Crystal record: GeZnO2 (Pmn21)

This crystal was built from CdZnO2 (Pmn21; itself made from ZnO by substitution) by replacing Cd by Ge.

Method
Structure relaxed by PBE in the program GPAW. Also run on that structure: the hybrid PBE0@PBE (GPAW) and r2SCAN (VASP). Relaxed separately: the machine-learned potential MACE-MPA-0.

Computing times, on virtual CPUs of a shared server
Method | k-points | One run
PBE (GPAW) | 8×4×5 | 5.5 min on 2 CPUs
r2SCAN (VASP) | 8×4×5 | not given
PBE0@PBE (GPAW) | 4×3×3 | 3 min on 2 CPUs
MACE-MPA-0 | n/a | under 1 s on 1 CPU
One run is the wall time to compute the 8-atom cell from scratch, at fixed geometry with those k-points, plus any analysis of its bands, orbitals and charges, which differs between methods.

An atom moved by 1.3 Å as the cell relaxed, so its bonds may not be those that it was built with. The cell's proportions changed by 50% as it relaxed. In PBE, the conduction edge lies off the points of symmetry and was only roughly located, which at times puts the electron mass 10% or more off. In PBE, the valence edge lies off the points of symmetry and was only roughly located, which at times puts the hole mass 10% or more off.

Structure
{"space_group": "Pmn21 (No. 31)", "abc_angstrom": [3.236, 7.586, 4.467], "angles": [90, 90, 90], "sites": [["O", "2a", 0, 0.4887, 0.8503], ["O", "2a", 0, 0.8813, 0.3269], ["Zn", "2a", 0, 0.0855, 0.5967], ["Ge", "2a", 0, 0.3687, 0.2262]]}

Zn has 3 O at 1.93 to 1.96 Å; Ge has 3 O at 1.91 to 2.02 Å.

Stability
At 0 K, MACE-MPA-0 finds no imaginary vibration in a supercell of 64 atoms.

Properties
Property | Method and value
Band gap (eV) | PBE gives 1.76, PBE0@PBE gives 3.65, r2SCAN gives 2.18
Formation energy (eV/atom) | PBE gives −1.135, MACE-MPA-0 gives −1.276
Volume per atom (Å³) | PBE gives 13.71, MACE-MPA-0 gives 15.74
Bulk modulus (GPa) | MACE-MPA-0 gives 21
Harmonic-mean electron mass (m_e) | PBE gives 0.535
Harmonic-mean hole mass (m_e) | PBE gives 1.30

In PBE the gap is indirect; the valence edge is mainly O p.